Orthorhombic V5Co from first principles

The starting structure is a calculated one from the Alexandria database (agm005546339).

How was it computed?
Structure relaxed by r2SCAN in the program VASP. Relaxed separately: PBEsol (VASP) and the machine-learned potential PET-OMat-S.

Computing times, on virtual CPUs of a shared Intel Xeon server
Method | k-points | One run
r2SCAN (VASP) | 13×10×13 | not given
r2SCAN (GPAW) | 13×10×13 | 14 min on 8 CPUs
PBEsol (VASP) | 13×10×13 | not given
v2-sregTM (VASP) | 13×10×13 | not given
PET-OMat-S | n/a | under 1 s on 1 CPU
One run is the wall time to compute the 6-atom cell from scratch, at fixed geometry with those k-points, plus any analysis of its bands, orbitals and charges, which differs between methods.

The properties listed below are for a state with no moment on Co. The density of states is a broadened average over interpolated bands, and can be 20% or more from the value at the Fermi level itself. The k-mesh alone can make changes of about 3% in the density of states, so its trend here is hardly resolved.

What does the calculation predict?
Property | Method and value
Formation energy (eV/atom) | r2SCAN gives −0.074, PBEsol gives −0.112, PET-OMat-S gives −0.100
Volume per atom (Å³) | r2SCAN gives 12.60, PBEsol gives 12.31, PET-OMat-S gives 12.81
Bulk modulus (GPa) | PET-OMat-S gives 189
Density of states at E_F (states/eV per atom) | r2SCAN gives 0.89, PBEsol gives 0.95

It has no band gap in r2SCAN, and the states at the Fermi level are mainly V d.

What is known of its stability?
At 0 K, PET-OMat-S finds no imaginary vibration in a supercell of 24 atoms.

Where are the atoms?
The crystal is orthorhombic, Cmmm (No. 65), with a = 2.948 Å, b = 12.343 Å, c = 4.155 Å. Its sites are V 2a (0, 0, 0), 4i (0, 0.3343, 0), 4j (0, 0.1632, 1/2); Co 2c (0, 1/2, 1/2).